Relaxed structures: LiPd2Ge

The amount of Al in LiPd2Ge was varied, by putting it in place of one Ge atom in cells of 32 and 16 atoms. In each cell the atoms and the lattice relaxed.

LiPd2Ge (Fm-3m), relaxed in r2SCAN (VASP):
{"group": "Fm-3m", "cell": {"a": 6.028}, "sites": [["Ge", "4a", 0, 0, 0], ["Li", "4b", 0, 0, 0.5], ["Pd", "8c", 0.25, 0.25, 0.25]]}

LiPd2Ge (Fm-3m), relaxed in AM05 (VASP):
{"group": "Fm-3m", "cell": {"a": 5.989}, "sites": [["Ge", "4a", 0, 0, 0], ["Li", "4b", 0, 0, 0.5], ["Pd", "8c", 0.25, 0.25, 0.25]]}

LiPd2Ge (Fm-3m), relaxed in rSCAN (GPAW):
{"group": "Fm-3m", "cell": {"a": 6.028}, "sites": [["Ge", "4a", 0, 0, 0], ["Li", "4b", 0, 0, 0.5], ["Pd", "8c", 0.25, 0.25, 0.25]]}

LiPd2Ge (Fm-3m), relaxed in LDA (SIESTA):
{"group": "Fm-3m", "cell": {"a": 5.95}, "sites": [["Ge", "4a", 0, 0, 0], ["Li", "4b", 0, 0, 0.5], ["Pd", "8c", 0.25, 0.25, 0.25]]}

Al substituting for Ge in LiPd2Ge (Fm-3m), 12.5% Al, relaxed in r2SCAN (VASP):
{"group": "Fm-3m", "cell": {"a": 12.045}, "sites": [["Al", "4a", 0, 0, 0], ["Ge", "4b", 0, 0, 0.5], ["Ge", "24d", 0, 0.25, 0.25], ["Li", "8c", 0.25, 0.25, 0.25], ["Li", "24e", 0, 0, 0.25], ["Pd", "32f", 0.1247, 0.1247, 0.1247], ["Pd", "32f", 0.1251, 0.1251, 0.3749]]}

Al substituting for Ge in LiPd2Ge (Fm-3m), 12.5% Al, relaxed in PBEsol (Quantum ESPRESSO):
{"group": "Fm-3m", "cell": {"a": 11.973}, "sites": [["Al", "4a", 0, 0, 0], ["Ge", "4b", 0, 0, 0.5], ["Ge", "24d", 0, 0.25, 0.25], ["Li", "8c", 0.25, 0.25, 0.25], ["Li", "24e", 0, 0, 0.2501], ["Pd", "32f", 0.1249, 0.1249, 0.1249], ["Pd", "32f", 0.125, 0.125, 0.375]]}

Al substituting for Ge in LiPd2Ge (Fm-3m), 12.5% Al, relaxed in AM05 (VASP):
{"group": "Fm-3m", "cell": {"a": 11.971}, "sites": [["Al", "4a", 0, 0, 0], ["Ge", "4b", 0, 0, 0.5], ["Ge", "24d", 0, 0.25, 0.25], ["Li", "8c", 0.25, 0.25, 0.25], ["Li", "24e", 0, 0, 0.25], ["Pd", "32f", 0.125, 0.125, 0.375], ["Pd", "32f", 0.125, 0.125, 0.125]]}

Al substituting for Ge in LiPd2Ge (Fm-3m), 12.5% Al, relaxed in LDA (SIESTA):
{"group": "Fm-3m", "cell": {"a": 11.889}, "sites": [["Al", "4a", 0, 0, 0], ["Ge", "4b", 0, 0, 0.5], ["Ge", "24d", 0, 0.25, 0.25], ["Li", "8c", 0.25, 0.25, 0.25], ["Li", "24e", 0, 0, 0.2503], ["Pd", "32f", 0.1245, 0.1245, 0.1245], ["Pd", "32f", 0.1252, 0.1252, 0.3748]]}

Al substituting for Ge in LiPd2Ge (Fm-3m), 25% Al, relaxed in r2SCAN (VASP):
{"group": "Pm-3m", "cell": {"a": 6.017}, "sites": [["Al", "1a", 0, 0, 0], ["Ge", "3c", 0, 0.5, 0.5], ["Li", "1b", 0.5, 0.5, 0.5], ["Li", "3d", 0, 0, 0.5], ["Pd", "8g", 0.2497, 0.2497, 0.2497]]}

Al substituting for Ge in LiPd2Ge (Fm-3m), 25% Al, relaxed in PBEsol (Quantum ESPRESSO):
{"group": "Pm-3m", "cell": {"a": 5.984}, "sites": [["Al", "1a", 0, 0, 0], ["Ge", "3c", 0, 0.5, 0.5], ["Li", "1b", 0.5, 0.5, 0.5], ["Li", "3d", 0, 0, 0.5], ["Pd", "8g", 0.2501, 0.2501, 0.2501]]}

Al substituting for Ge in LiPd2Ge (Fm-3m), 25% Al, relaxed in AM05 (VASP):
{"group": "Pm-3m", "cell": {"a": 5.982}, "sites": [["Al", "1a", 0, 0, 0], ["Ge", "3c", 0, 0.5, 0.5], ["Li", "1b", 0.5, 0.5, 0.5], ["Li", "3d", 0, 0, 0.5], ["Pd", "8g", 0.2502, 0.2502, 0.2502]]}

Al substituting for Ge in LiPd2Ge (Fm-3m), 25% Al, relaxed in rSCAN (GPAW):
{"group": "Pm-3m", "cell": {"a": 6.02}, "sites": [["Al", "1a", 0, 0, 0], ["Ge", "3c", 0, 0.5, 0.5], ["Li", "1b", 0.5, 0.5, 0.5], ["Li", "3d", 0, 0, 0.5], ["Pd", "8g", 0.2499, 0.2499, 0.2499]]}

Al substituting for Ge in LiPd2Ge (Fm-3m), 25% Al, relaxed in LDA (SIESTA):
{"group": "Pm-3m", "cell": {"a": 5.939}, "sites": [["Al", "1a", 0, 0, 0], ["Ge", "3c", 0, 0.5, 0.5], ["Li", "1b", 0.5, 0.5, 0.5], ["Li", "3d", 0, 0, 0.5], ["Pd", "8g", 0.2494, 0.2494, 0.2494]]}
